Relaxed structures: Mn6Zn2CN

Superlattices of Mn6Zn2CN and Mn6Hg2CN were built with (001) interfaces. Each has n planes of Zn and then n of Hg, and n was varied. Each stands free: its atoms and lattice relaxed, so the two kinds of layer share one in-plane lattice. The two pure crystals are given unstrained, in the same structure.

Mn6Zn2CN (P4/mmm), spin-polarized, relaxed in PBE (VASP):
{"group": "P4/mmm", "cell": {"a": 3.81, "c": 7.623}, "sites": [["C", "1b", 0, 0, 0.5], ["Mn", "2e", 0, 0.5, 0.5], ["Mn", "2f", 0, 0.5, 0], ["Mn", "2g", 0, 0, 0.2472], ["N", "1a", 0, 0, 0], ["Zn", "2h", 0.5, 0.5, 0.2518]]}
